Relaxed structures: VW3N4

In VW3N4, one W atom in 12 (site 1 of 3) was replaced by Mo or Bi. All runs used one cell of 32 atoms, in which the atoms and the lattice relaxed.

VW3N4 (Pmm2), relaxed in r2SCAN:
{"group": "Pmm2", "cell": {"a": 2.839, "b": 5.626, "c": 4.908}, "sites": [["N", "2g", 0, 0.2529, 0.3363], ["N", "2h", 0.5, 0.2532, 0.8306], ["V", "1d", 0.5, 0.5, 0.4965], ["W", "1a", 0, 0, 0.0044], ["W", "1b", 0, 0.5, 0.0027], ["W", "1c", 0.5, 0, 0.496]]}

VW3N4 (Pmm2), relaxed in PBEsol:
{"group": "Pmm2", "cell": {"a": 2.826, "b": 5.602, "c": 4.884}, "sites": [["N", "2g", 0, 0.2539, 0.3366], ["N", "2h", 0.5, 0.2538, 0.8302], ["V", "1d", 0.5, 0.5, 0.4972], ["W", "1a", 0, 0, 0.0037], ["W", "1b", 0, 0.5, 0.0024], ["W", "1c", 0.5, 0, 0.4965]]}

VW3N4 (Pmm2), relaxed in HSE06:
{"group": "Pmm2", "cell": {"a": 2.824, "b": 5.592, "c": 4.883}, "sites": [["N", "2g", 0, 0.2543, 0.3372], ["N", "2h", 0.5, 0.2536, 0.8299], ["V", "1d", 0.5, 0.5, 0.4945], ["W", "1a", 0, 0, 0.0055], ["W", "1b", 0, 0.5, 0.0039], ["W", "1c", 0.5, 0, 0.4952]]}

Mo substituting for W (site 1 of 3) in VW3N4 (Pmm2), 1 in 12, relaxed in r2SCAN:
{"group": "Fmm2", "cell": {"a": 11.242, "b": 11.354, "c": 9.815}, "sites": [["Mo", "4a", 0, 0, 0.0031], ["N", "8d", 0.1258, 0, 0.668], ["N", "8d", 0.1286, 0, 0.17], ["N", "16e", 0.126, 0.2497, 0.1678], ["N", "16e", 0.1262, 0.1249, 0.4154], ["N", "16e", 0.1285, 0.126, 0.9144], ["V", "16e", 0.2498, 0.1247, 0.7488], ["W", "4a", 0, 0, 0.5018], ["W", "8b", 0.25, 0.25, 0.0004], ["W", "8c", 0, 0.1244, 0.2478], ["W", "8c", 0, 0.1252, 0.7484], ["W", "8c", 0, 0.2496, 0.0019], ["W", "8d", 0.2494, 0, 0.0014]]}

Mo substituting for W (site 1 of 3) in VW3N4 (Pmm2), 1 in 12, relaxed in PBEsol:
{"group": "Fmm2", "cell": {"a": 11.193, "b": 11.302, "c": 9.767}, "sites": [["Mo", "4a", 0, 0, 0.0024], ["N", "8d", 0.1264, 0, 0.6682], ["N", "8d", 0.1287, 0, 0.1699], ["N", "16e", 0.1265, 0.2498, 0.168], ["N", "16e", 0.1266, 0.1249, 0.4152], ["N", "16e", 0.1284, 0.1259, 0.9143], ["V", "16e", 0.2499, 0.1247, 0.749], ["W", "4a", 0, 0, 0.5016], ["W", "8b", 0.25, 0.25, 0.0004], ["W", "8c", 0, 0.1244, 0.248], ["W", "8c", 0, 0.1252, 0.7488], ["W", "8c", 0, 0.2496, 0.0016], ["W", "8d", 0.2494, 0, 0.0013]]}

Bi substituting for W (site 1 of 3) in VW3N4 (Pmm2), 1 in 12, relaxed in r2SCAN:
{"group": "Fmm2", "cell": {"a": 11.432, "b": 11.485, "c": 9.903}, "sites": [["Bi", "4a", 0, 0, 0.0052], ["N", "8d", 0.1201, 0, 0.6658], ["N", "8d", 0.1465, 0, 0.1791], ["N", "16e", 0.1253, 0.1258, 0.4171], ["N", "16e", 0.126, 0.2497, 0.6669], ["N", "16e", 0.1417, 0.1309, 0.9081], ["V", "16e", 0.25, 0.1268, 0.7496], ["W", "4a", 0, 0, 0.4988], ["W", "8b", 0.25, 0.25, 0.4978], ["W", "8c", 0, 0.1272, 0.7442], ["W", "8c", 0, 0.1321, 0.2544], ["W", "8c", 0, 0.2444, 0.5046], ["W", "8d", 0.2459, 0, 0.502]]}

Bi substituting for W (site 1 of 3) in VW3N4 (Pmm2), 1 in 12, relaxed in PBEsol:
{"group": "Fmm2", "cell": {"a": 11.365, "b": 11.434, "c": 9.862}, "sites": [["Bi", "4a", 0, 0, 0.0048], ["N", "8d", 0.1212, 0, 0.6663], ["N", "8d", 0.1457, 0, 0.1799], ["N", "16e", 0.126, 0.1256, 0.4168], ["N", "16e", 0.1263, 0.2499, 0.6671], ["N", "16e", 0.1411, 0.1313, 0.9076], ["V", "16e", 0.2499, 0.1268, 0.7494], ["W", "4a", 0, 0, 0.4991], ["W", "8b", 0.25, 0.25, 0.4983], ["W", "8c", 0, 0.1273, 0.7445], ["W", "8c", 0, 0.1308, 0.2545], ["W", "8c", 0, 0.2445, 0.504], ["W", "8d", 0.2464, 0, 0.502]]}

Bi substituting for W (site 1 of 3) in VW3N4 (Pmm2), 1 in 12, relaxed in HSE06:
{"group": "Fmm2", "cell": {"a": 11.358, "b": 11.43, "c": 9.848}, "sites": [["Bi", "4a", 0, 0, 0.0054], ["N", "8d", 0.12, 0, 0.6659], ["N", "8d", 0.1464, 0, 0.1794], ["N", "16e", 0.1256, 0.1257, 0.417], ["N", "16e", 0.1266, 0.2496, 0.667], ["N", "16e", 0.1409, 0.1312, 0.908], ["V", "16e", 0.2499, 0.1275, 0.2496], ["W", "4a", 0, 0, 0.4989], ["W", "8b", 0.25, 0.25, 0.4981], ["W", "8c", 0, 0.1274, 0.7444], ["W", "8c", 0, 0.1323, 0.2542], ["W", "8c", 0, 0.2448, 0.5039], ["W", "8d", 0.2461, 0, 0.502]]}
